Computed properties of Hf6GeAs2 (P3)

This crystal was built from Hf6GeAs2 (P-62m) by rearranging the Ge and As atoms into a pattern of space group P3.

How was it computed?
The geometry is from r2SCAN (VASP, 500 eV cutoff) under symmetry constraints. Values from the machine-learned potential PET-MAD-S 1.6 follow a separate relaxation.

Computing times, on virtual CPUs of a shared Intel Xeon server
Method | k-points | One run
r2SCAN (VASP) | 5×5×4 | not given
r2SCAN (GPAW) | 5×5×4 | 28 min on 8 CPUs
HSE06 (VASP) | 3×3×2 | not given
PET-MAD-S 1.6 | n/a | under 1 s on 1 CPU
One run is the wall time to compute the 18-atom cell from scratch, at fixed geometry with those k-points, plus any analysis of its bands, orbitals and charges, which differs between methods.

Where are the atoms?
The crystal is trigonal, P3 (No. 143), with a = 7.223 Å, c = 7.598 Å. Its sites are Ge 1a (0, 0, 0.000), 1b (1/3, 2/3, 0.249); As 1a (0, 0, 0.500), 1b (1/3, 2/3, 0.751), 1c (2/3, 1/3, 0.249), 1c (2/3, 1/3, 0.751); Hf 3d (0.0003, 0.4066, 0), 3d (0.0004, 0.4068, 0.500), 3d (0.2543, 0.2553, 0.251), 3d (0.2545, 0.2544, 0.749).

What is known of its stability?
At 0 K, PET-MAD-S 1.6 finds no imaginary vibration at the zone centre. In r2SCAN another ordering, of space group P-62m, lies 2 meV/atom lower.

What does the calculation predict?
Property | Method and value
Formation energy (eV/atom) | r2SCAN gives −0.795, PET-MAD-S 1.6 gives −0.782
Volume per atom (Å³) | r2SCAN gives 19.07, PET-MAD-S 1.6 gives 19.15
Bulk modulus (GPa) | PET-MAD-S 1.6 gives 131

It has no band gap in r2SCAN.